Relaxed structures: In2Ga2SSe3

In In2Ga2SSe3, a fraction x of the Ga atoms was replaced by Al. Every composition used one cell of 8 atoms with 2 of these sites, and the atoms and the lattice relaxed.

In2Ga2SSe3 (Cm), relaxed in HSE06+D3 (VASP):
{"group": "Cm", "cell": {"a": 16.859, "b": 3.826, "c": 6.673, "beta": 97.6}, "sites": [["Ga", "2a", 0.1677, 0.5, 0.5597], ["Ga", "2a", 0.4981, 0.5, 0.998], ["In", "2a", 0.0105, 0.5, 0.5055], ["In", "2a", 0.1552, 0, 0.0491], ["S", "2a", 0.4415, 0, 0.8231], ["Se", "2a", 0.2335, 0, 0.4189], ["Se", "2a", 0.2367, 0.5, 0.9035], ["Se", "2a", 0.4298, 0.5, 0.2998]]}

In2Ga2SSe3 (Cm), relaxed in rVV10 (our DFT code):
{"group": "Cm", "cell": {"a": 16.475, "b": 3.91, "c": 6.824, "beta": 97.93}, "sites": [["Ga", "2a", 0.0055, 0, 0.0032], ["Ga", "2a", 0.3287, 0, 0.439], ["In", "2a", 0.3423, 0.5, 0.9498], ["In", "2a", 0.4921, 0, 0.4953], ["S", "2a", 0.0646, 0.5, 0.179], ["Se", "2a", 0.077, 0, 0.7025], ["Se", "2a", 0.2567, 0, 0.0947], ["Se", "2a", 0.2599, 0.5, 0.5788]]}

In2Ga2SSe3 (Cm), relaxed in r2SCAN+D3(BJ) (our DFT code):
{"group": "Cm", "cell": {"a": 16.58, "b": 3.82, "c": 6.667, "beta": 97.71}, "sites": [["Ga", "2a", 0.1697, 0.5, 0.5607], ["Ga", "2a", 0.4961, 0.5, 0.9974], ["In", "2a", 0.0105, 0.5, 0.5052], ["In", "2a", 0.1553, 0, 0.0491], ["S", "2a", 0.4387, 0, 0.8217], ["Se", "2a", 0.2362, 0, 0.4195], ["Se", "2a", 0.2394, 0.5, 0.9048], ["Se", "2a", 0.4272, 0.5, 0.2993]]}

In2Ga2SSe3 (Cm), relaxed in r2SCAN+D3(BJ)-ATM+SOC (our DFT code):
{"group": "Cm", "cell": {"a": 16.663, "b": 3.824, "c": 6.674, "beta": 97.67}, "sites": [["Ga", "2a", 0.0034, 0, 0.0024], ["Ga", "2a", 0.3308, 0, 0.4395], ["In", "2a", 0.3449, 0.5, 0.951], ["In", "2a", 0.4893, 0, 0.4947], ["S", "2a", 0.0605, 0.5, 0.1778], ["Se", "2a", 0.072, 0, 0.7005], ["Se", "2a", 0.2613, 0, 0.0956], ["Se", "2a", 0.2646, 0.5, 0.5808]]}

In2Ga2SSe3 (Cm), relaxed in LDA (CP2K):
{"group": "Cm", "cell": {"a": 16.183, "b": 3.786, "c": 6.607, "beta": 97.84}, "sites": [["Ga", "2a", 0.1706, 0.5, 0.5608], ["Ga", "2a", 0.4951, 0.5, 0.9964], ["In", "2a", 0.0093, 0.5, 0.5055], ["In", "2a", 0.1565, 0, 0.0497], ["S", "2a", 0.4351, 0, 0.8202], ["Se", "2a", 0.2398, 0, 0.4204], ["Se", "2a", 0.243, 0.5, 0.9063], ["Se", "2a", 0.4237, 0.5, 0.2983]]}

In2AlGaSSe3 (Cm), relaxed in rVV10 (our DFT code):
{"group": "Cm", "cell": {"a": 16.591, "b": 3.883, "c": 6.796, "beta": 97.96}, "sites": [["Al", "2a", 0.4867, 0.5, 0.9934], ["Ga", "2a", 0.1763, 0.5, 0.5654], ["In", "2a", 0.0136, 0.5, 0.5019], ["In", "2a", 0.1517, 0, 0.0476], ["S", "2a", 0.4371, 0, 0.8201], ["Se", "2a", 0.2408, 0, 0.4172], ["Se", "2a", 0.2425, 0.5, 0.9122], ["Se", "2a", 0.4243, 0.5, 0.2997]]}

In2AlGaSSe3 (Cm), relaxed in r2SCAN+D3(BJ) (our DFT code):
{"group": "Cm", "cell": {"a": 16.667, "b": 3.809, "c": 6.648, "beta": 97.7}, "sites": [["Al", "2a", 0.4893, 0.5, 0.9944], ["Ga", "2a", 0.1737, 0.5, 0.5642], ["In", "2a", 0.015, 0.5, 0.5034], ["In", "2a", 0.1512, 0, 0.0466], ["S", "2a", 0.4394, 0, 0.8199], ["Se", "2a", 0.2368, 0, 0.4164], ["Se", "2a", 0.2394, 0.5, 0.9098], ["Se", "2a", 0.4282, 0.5, 0.3031]]}

In2AlGaSSe3 (Cm), relaxed in r2SCAN+D3(BJ)-ATM+SOC (our DFT code):
{"group": "Cm", "cell": {"a": 16.75, "b": 3.812, "c": 6.655, "beta": 97.69}, "sites": [["Al", "2a", 0.4899, 0.5, 0.9945], ["Ga", "2a", 0.1732, 0.5, 0.564], ["In", "2a", 0.0151, 0.5, 0.5034], ["In", "2a", 0.1511, 0, 0.0466], ["S", "2a", 0.4402, 0, 0.8202], ["Se", "2a", 0.236, 0, 0.4164], ["Se", "2a", 0.2387, 0.5, 0.9095], ["Se", "2a", 0.4289, 0.5, 0.303]]}

In2AlGaSSe3 (Cm), relaxed in LDA (CP2K):
{"group": "Cm", "cell": {"a": 16.3, "b": 3.775, "c": 6.579, "beta": 97.8}, "sites": [["Al", "2a", 0.4889, 0.5, 0.9941], ["Ga", "2a", 0.1744, 0.5, 0.5637], ["In", "2a", 0.0139, 0.5, 0.5039], ["In", "2a", 0.1525, 0, 0.0472], ["S", "2a", 0.4359, 0, 0.8181], ["Se", "2a", 0.2402, 0, 0.4169], ["Se", "2a", 0.2426, 0.5, 0.9114], ["Se", "2a", 0.4247, 0.5, 0.3023]]}

In2Al2SSe3 (Cm), relaxed in HSE06+D3 (VASP):
{"group": "Cm", "cell": {"a": 17.109, "b": 3.799, "c": 6.635, "beta": 97.55}, "sites": [["Al", "2a", 0.1754, 0.5, 0.5654], ["Al", "2a", 0.4901, 0.5, 0.9956], ["In", "2a", 0.0171, 0.5, 0.5031], ["In", "2a", 0.1484, 0, 0.0441], ["S", "2a", 0.4423, 0, 0.8202], ["Se", "2a", 0.2331, 0, 0.4144], ["Se", "2a", 0.2355, 0.5, 0.9102], ["Se", "2a", 0.4312, 0.5, 0.3047]]}

In2Al2SSe3 (Cm), relaxed in rVV10 (our DFT code):
{"group": "Cm", "cell": {"a": 16.722, "b": 3.866, "c": 6.775, "beta": 97.87}, "sites": [["Al", "2a", 0.1815, 0.5, 0.5684], ["Al", "2a", 0.4836, 0.5, 0.9939], ["In", "2a", 0.0173, 0.5, 0.5019], ["In", "2a", 0.148, 0, 0.0436], ["S", "2a", 0.4367, 0, 0.8179], ["Se", "2a", 0.2394, 0, 0.4153], ["Se", "2a", 0.2413, 0.5, 0.9131], ["Se", "2a", 0.4251, 0.5, 0.3036]]}

In2Al2SSe3 (Cm), relaxed in r2SCAN+D3(BJ) (our DFT code):
{"group": "Cm", "cell": {"a": 16.78, "b": 3.801, "c": 6.637, "beta": 97.6}, "sites": [["Al", "2a", 0.1787, 0.5, 0.5665], ["Al", "2a", 0.4867, 0.5, 0.9949], ["In", "2a", 0.0175, 0.5, 0.5031], ["In", "2a", 0.1481, 0, 0.0431], ["S", "2a", 0.439, 0, 0.8185], ["Se", "2a", 0.2362, 0, 0.4134], ["Se", "2a", 0.2385, 0.5, 0.912], ["Se", "2a", 0.4285, 0.5, 0.3061]]}

In2Al2SSe3 (Cm), relaxed in LDA (CP2K):
{"group": "Cm", "cell": {"a": 16.452, "b": 3.764, "c": 6.556, "beta": 97.66}, "sites": [["Al", "2a", 0.1787, 0.5, 0.5661], ["Al", "2a", 0.4867, 0.5, 0.9947], ["In", "2a", 0.0163, 0.5, 0.5037], ["In", "2a", 0.1493, 0, 0.0435], ["S", "2a", 0.4358, 0, 0.8168], ["Se", "2a", 0.2393, 0, 0.4139], ["Se", "2a", 0.2416, 0.5, 0.9133], ["Se", "2a", 0.4253, 0.5, 0.3056]]}
